Crystal record: Ni2PBr (R-3m)

This crystal was derived from Mg2PBr (R-3m; itself made from MgS by substitution) by replacing Mg by Ni.

Method
Structure relaxed by PBE in a DFT program. Relaxed separately: the machine-learned potential PET-OMat-S.

Computing times, on virtual CPUs of a shared Intel Xeon (Granite Rapids) server
Method | k-points | One run
PBE | 12×12×12 | 35 s on 1 CPU
r2SCAN | 12×12×12 | 74 s on 1 CPU
HSE06 | 7×7×7 | 2 min on 2 CPUs
PET-OMat-S | n/a | under 1 s on 1 CPU
One run is the wall time to compute the 4-atom cell from scratch, at fixed geometry with those k-points, plus any analysis of its bands, orbitals and charges, which differs between methods.

A machine-learned potential finds that this structure, once disturbed, distorts and gains at least 154 meV per atom. The density of states is a broadened average over interpolated bands, and can be 20% or more from the value at the Fermi level itself. The properties listed below are for a state with no moment on Ni. The formation energy's elemental references include the Br2 molecule and orthorhombic P. The Fermi velocity is from interpolated bands, which at times puts it 10 to 20% too low.

Structure
data_Ni2PBr
_symmetry_space_group_name_H-M 'R-3m'
_symmetry_Int_Tables_number 166
_cell_length_a 3.549
_cell_length_b 3.549
_cell_length_c 17.137
_cell_angle_alpha 90
_cell_angle_beta 90
_cell_angle_gamma 120
loop_
_atom_site_label
_atom_site_fract_x
_atom_site_fract_y
_atom_site_fract_z
Ni1 0 0 0.2208
P1 0 0 0.5
Br1 0 0 0

Properties
Property | PBE | PET-OMat-S
Formation energy (eV/atom) | −0.183 | −0.209
Volume per atom (Å³) | 15.58 | 15.81
Density of states at E_F (states/eV per atom) | 0.76 | n/a
Highest phonon at Γ (cm⁻¹) | 341 | 372
Mean Fermi velocity (10⁵ m/s) | 3.2 | n/a

It has no band gap in PBE.

Stability
At 0 K, PBE finds it unstable, with imaginary vibration at the zone centre (down to 75i cm⁻¹).